MgZn5Se6 (P3m1)

MgZn5Se6 was built from MgZn5O6 (P3m1; itself made from ZnO by substitution) by replacing O by Se.

LDA: plane-wave DFT (VASP), gave the structure
HSE06@PBE: hybrid DFT (GPAW), at the LDA geometry
SevenNet-0: machine-learned potential, relaxed for itself

Computing times, on virtual CPUs of a shared server
Method | k-points | One run
LDA (VASP) | 8×8×2 | not given
HSE06@PBE (GPAW) | 5×5×1 | 5.7 min on 6 CPUs
SevenNet-0 | n/a | under 1 s on 1 CPU
One run is the wall time to compute the 12-atom cell from scratch, at fixed geometry with those k-points, plus any analysis of its bands, orbitals and charges, which differs between methods.

Trigonal, P3m1 (No. 156), with a = 3.968 Å, c = 19.638 Å
Se 1b (1/3, 2/3, 0.2885), 1a (0, 0, 0.1245), 1b (1/3, 2/3, 0.6317), 1a (0, 0, 0.4521), 1b (1/3, 2/3, 0.9604), 1a (0, 0, 0.7963)
Mg 1b (1/3, 2/3, 0.5015)
Zn 1b (1/3, 2/3, 0.1652), 1a (0, 0, 0.0012), 1a (0, 0, 0.3292), 1b (1/3, 2/3, 0.8370), 1a (0, 0, 0.6730)

Mg has 4 Se at 2.49 to 2.56 Å; Zn has 4 Se at 2.41 to 2.43 Å.

Property | Method and value
Band gap (eV) | LDA gives 1.38, HSE06@PBE gives 2.62
Formation energy (eV/atom) | LDA gives −0.746, SevenNet-0 gives −0.803
Volume per atom (Å³) | LDA gives 22.31, SevenNet-0 gives 24.22
Bulk modulus (GPa) | SevenNet-0 gives 55
Harmonic-mean electron mass (m_e) | LDA gives 0.105
Harmonic-mean hole mass (m_e) | LDA gives 0.29

In LDA the gap is direct; the valence edge is mainly Se p; the conduction edge is mainly Zn s and Se s.

At 0 K, SevenNet-0 finds no imaginary vibration in a supercell of 48 atoms.